Relaxed structures: Cu2FCl

Hydrostatic pressure was applied to Cu2FCl. The atoms and the lattice relaxed at each pressure.

Cu2FCl (P4/mmm), unstable to distortion according to a learned potential, relaxed in PBE+U (VASP):
{"group": "P4/mmm", "cell": {"a": 3.546, "c": 4.562}, "sites": [["Cl", "1b", 0, 0, 0.5], ["Cu", "1a", 0, 0, 0], ["Cu", "1d", 0.5, 0.5, 0.5], ["F", "1c", 0.5, 0.5, 0]]}

Cu2FCl (P4/mmm), unstable to distortion according to a learned potential, relaxed in r2SCAN (VASP):
{"group": "P4/mmm", "cell": {"a": 3.518, "c": 4.477}, "sites": [["Cl", "1b", 0, 0, 0.5], ["Cu", "1a", 0, 0, 0], ["Cu", "1d", 0.5, 0.5, 0.5], ["F", "1c", 0.5, 0.5, 0]]}

Cu2FCl (P4/mmm), at 2 GPa, relaxed in PBEsol (Quantum ESPRESSO):
{"group": "P4/mmm", "cell": {"a": 3.421, "c": 4.456}, "sites": [["Cl", "1b", 0, 0, 0.5], ["Cu", "1a", 0, 0, 0], ["Cu", "1d", 0.5, 0.5, 0.5], ["F", "1c", 0.5, 0.5, 0]]}

Cu2FCl (P4/mmm), at 2 GPa, relaxed in PBE+U (VASP):
{"group": "P4/mmm", "cell": {"a": 3.487, "c": 4.56}, "sites": [["Cl", "1b", 0, 0, 0.5], ["Cu", "1a", 0, 0, 0], ["Cu", "1d", 0.5, 0.5, 0.5], ["F", "1c", 0.5, 0.5, 0]]}

Cu2FCl (P4/mmm), at 2 GPa, relaxed in r2SCAN (VASP):
{"group": "P4/mmm", "cell": {"a": 3.469, "c": 4.482}, "sites": [["Cl", "1b", 0, 0, 0.5], ["Cu", "1a", 0, 0, 0], ["Cu", "1d", 0.5, 0.5, 0.5], ["F", "1c", 0.5, 0.5, 0]]}

Cu2FCl (P4/mmm), at 4 GPa, relaxed in PBEsol (Quantum ESPRESSO):
{"group": "P4/mmm", "cell": {"a": 3.392, "c": 4.449}, "sites": [["Cl", "1b", 0, 0, 0.5], ["Cu", "1a", 0, 0, 0], ["Cu", "1d", 0.5, 0.5, 0.5], ["F", "1c", 0.5, 0.5, 0]]}

Cu2FCl (P4/mmm), at 4 GPa, relaxed in PBE+U (VASP):
{"group": "P4/mmm", "cell": {"a": 3.444, "c": 4.546}, "sites": [["Cl", "1b", 0, 0, 0.5], ["Cu", "1a", 0, 0, 0], ["Cu", "1d", 0.5, 0.5, 0.5], ["F", "1c", 0.5, 0.5, 0]]}

Cu2FCl (P4/mmm), at 4 GPa, relaxed in r2SCAN (VASP):
{"group": "P4/mmm", "cell": {"a": 3.433, "c": 4.474}, "sites": [["Cl", "1b", 0, 0, 0.5], ["Cu", "1a", 0, 0, 0], ["Cu", "1d", 0.5, 0.5, 0.5], ["F", "1c", 0.5, 0.5, 0]]}

Cu2FCl (P4/mmm), at 8 GPa, relaxed in PBEsol (Quantum ESPRESSO):
{"group": "P4/mmm", "cell": {"a": 3.34, "c": 4.426}, "sites": [["Cl", "1b", 0, 0, 0.5], ["Cu", "1a", 0, 0, 0], ["Cu", "1d", 0.5, 0.5, 0.5], ["F", "1c", 0.5, 0.5, 0]]}

Cu2FCl (P4/mmm), at 8 GPa, relaxed in PBE+U (VASP):
{"group": "P4/mmm", "cell": {"a": 3.38, "c": 4.511}, "sites": [["Cl", "1b", 0, 0, 0.5], ["Cu", "1a", 0, 0, 0], ["Cu", "1d", 0.5, 0.5, 0.5], ["F", "1c", 0.5, 0.5, 0]]}

Cu2FCl (P4/mmm), at 8 GPa, relaxed in r2SCAN (VASP):
{"group": "P4/mmm", "cell": {"a": 3.375, "c": 4.454}, "sites": [["Cl", "1b", 0, 0, 0.5], ["Cu", "1a", 0, 0, 0], ["Cu", "1d", 0.5, 0.5, 0.5], ["F", "1c", 0.5, 0.5, 0]]}
